Relaxed structures: Y5InAl4

Films of Y5InAl4 with (110) faces were cut to different thicknesses. Each has the bulk's composition, and bare surfaces. The in-plane lattice was held at the bulk's, and all atoms relaxed.

The (110) surface of Y5InAl4 (P4/mmm), 5.1 Å film, relaxed in r2SCAN:
20
Lattice="18.3939 0 0 0 5.1048 0 0 0 15.5252" pbc="T T F"
Y 3.623 2.552 6.078
Y 14.77 2.552 6.078
Y 0 2.552 6.34
Y 7.197 2.552 6.311
Y 11.196 2.552 6.311
In 9.197 0 6.644
Al 1.981 0 6.792
Al 5.262 0 6.777
Al 13.131 0 6.777
Al 16.413 0 6.792
Al 1.981 2.552 8.734
Al 5.262 2.552 8.748
Al 13.131 2.552 8.748
Al 16.413 2.552 8.734
In 9.197 2.552 8.881
Y 0 0 9.185
Y 7.197 0 9.214
Y 11.196 0 9.214
Y 3.623 0 9.447
Y 14.77 0 9.447

The (110) surface of Y5InAl4 (P4/mmm), 5.1 Å film, relaxed in PBEsol:
20
Lattice="18.1742 0 0 0 5.0508 0 0 0 15.5252" pbc="T T F"
Y 3.558 2.525 6.057
Y 14.616 2.525 6.057
Y 7.073 2.525 6.349
Y 11.102 2.525 6.349
Y 0 2.525 6.365
In 9.087 0 6.683
Al 1.978 0 6.818
Al 5.136 0 6.79
Al 13.039 0 6.79
Al 16.196 0 6.818
Al 1.978 2.525 8.707
Al 5.136 2.525 8.735
Al 13.039 2.525 8.735
Al 16.196 2.525 8.707
In 9.087 2.525 8.843
Y 0 0 9.16
Y 7.073 0 9.177
Y 11.102 0 9.177
Y 3.558 0 9.468
Y 14.616 0 9.468

The (110) surface of Y5InAl4 (P4/mmm), 7.6 Å film, relaxed in r2SCAN:
30
Lattice="18.3939 0 0 0 5.1048 0 0 0 18.0503" pbc="T T F"
Y 3.616 2.552 6.302
Y 14.778 2.552 6.302
Al 5.393 0 6.434
In 9.197 0 6.397
Al 13.001 0 6.434
Y 7.215 2.552 6.433
Y 11.179 2.552 6.433
Al 1.825 0 6.465
Al 16.568 0 6.465
Y 0 2.552 6.499
Y 0 0 9.025
Y 3.617 0 9.025
Y 7.223 0 9.025
Y 11.17 0 9.025
Y 14.777 0 9.025
Al 1.905 2.552 9.025
Al 5.344 2.552 9.025
In 9.197 2.552 9.025
Al 13.05 2.552 9.025
Al 16.488 2.552 9.025
Al 1.825 0 11.586
Al 5.393 0 11.616
Al 13.001 0 11.616
Al 16.568 0 11.586
Y 0 2.552 11.551
Y 7.215 2.552 11.618
Y 11.179 2.552 11.618
In 9.197 0 11.653
Y 3.616 2.552 11.748
Y 14.778 2.552 11.748

The (110) surface of Y5InAl4 (P4/mmm), 7.6 Å film, relaxed in PBEsol:
30
Lattice="18.1742 0 0 0 5.0508 0 0 0 18.0503" pbc="T T F"
Y 3.562 2.525 6.339
Y 14.612 2.525 6.339
Al 1.803 0 6.504
Al 5.311 0 6.467
In 9.087 0 6.457
Al 12.863 0 6.467
Al 16.372 0 6.504
Y 0 2.525 6.508
Y 7.111 2.525 6.478
Y 11.064 2.525 6.478
Y 0 0 9.025
Y 3.572 0 9.025
Y 7.129 0 9.025
Y 11.045 0 9.025
Y 14.602 0 9.025
Al 1.865 2.525 9.025
Al 5.274 2.525 9.025
In 9.087 2.525 9.025
Al 12.9 2.525 9.025
Al 16.31 2.525 9.025
Al 1.803 0 11.546
Al 16.372 0 11.546
Y 0 2.525 11.542
Al 5.311 0 11.583
In 9.087 0 11.593
Al 12.863 0 11.583
Y 7.111 2.525 11.572
Y 11.064 2.525 11.572
Y 3.562 2.525 11.711
Y 14.612 2.525 11.711

The (110) surface of Y5InAl4 (P4/mmm), 10.1 Å film, relaxed in r2SCAN:
40
Lattice="18.3939 0 0 0 5.1048 0 0 0 20.5755" pbc="T T F"
Y 3.612 2.552 6.201
Y 14.782 2.552 6.201
Y 0 2.552 6.314
Y 7.235 2.552 6.318
Y 11.159 2.552 6.318
In 9.197 0 6.512
Al 1.828 0 6.617
Al 5.379 0 6.58
Al 13.015 0 6.58
Al 16.566 0 6.617
Al 1.84 2.552 8.768
Al 5.369 2.552 8.773
Al 13.025 2.552 8.773
Al 16.554 2.552 8.768
In 9.197 2.552 8.869
Y 7.198 0 9.127
Y 11.196 0 9.127
Y 0 0 9.169
Y 3.605 0 9.155
Y 14.789 0 9.155
Y 0 2.552 11.407
Y 3.605 2.552 11.42
Y 7.198 2.552 11.449
Y 11.196 2.552 11.449
Y 14.789 2.552 11.42
In 9.197 0 11.707
Al 1.84 0 11.808
Al 5.369 0 11.802
Al 13.025 0 11.802
Al 16.554 0 11.808
Al 1.828 2.552 13.958
Al 5.379 2.552 13.996
Al 13.015 2.552 13.996
Al 16.566 2.552 13.958
In 9.197 2.552 14.064
Y 0 0 14.261
Y 7.235 0 14.258
Y 11.159 0 14.258
Y 3.612 0 14.375
Y 14.782 0 14.375

The (110) surface of Y5InAl4 (P4/mmm), 10.1 Å film, relaxed in PBEsol:
40
Lattice="18.1742 0 0 0 5.0508 0 0 0 20.5755" pbc="T T F"
Y 3.568 2.525 6.243
Y 14.606 2.525 6.243
Y 0 2.525 6.356
Y 7.147 2.525 6.361
Y 11.027 2.525 6.361
Al 5.309 0 6.628
In 9.087 0 6.573
Al 12.865 0 6.628
Al 1.813 0 6.662
Al 16.362 0 6.662
Al 1.817 2.525 8.779
Al 5.306 2.525 8.784
Al 12.868 2.525 8.784
Al 16.357 2.525 8.779
In 9.087 2.525 8.875
Y 7.113 0 9.15
Y 11.062 0 9.15
Y 0 0 9.186
Y 3.563 0 9.178
Y 14.612 0 9.178
Y 0 2.525 11.389
Y 3.563 2.525 11.397
Y 7.113 2.525 11.426
Y 11.062 2.525 11.426
Y 14.612 2.525 11.397
In 9.087 0 11.7
Al 1.817 0 11.796
Al 5.306 0 11.791
Al 12.868 0 11.791
Al 16.357 0 11.796
Al 1.813 2.525 13.914
Al 5.309 2.525 13.948
Al 12.865 2.525 13.948
Al 16.362 2.525 13.914
In 9.087 2.525 14.003
Y 0 0 14.219
Y 7.147 0 14.215
Y 11.027 0 14.215
Y 3.568 0 14.332
Y 14.606 0 14.332
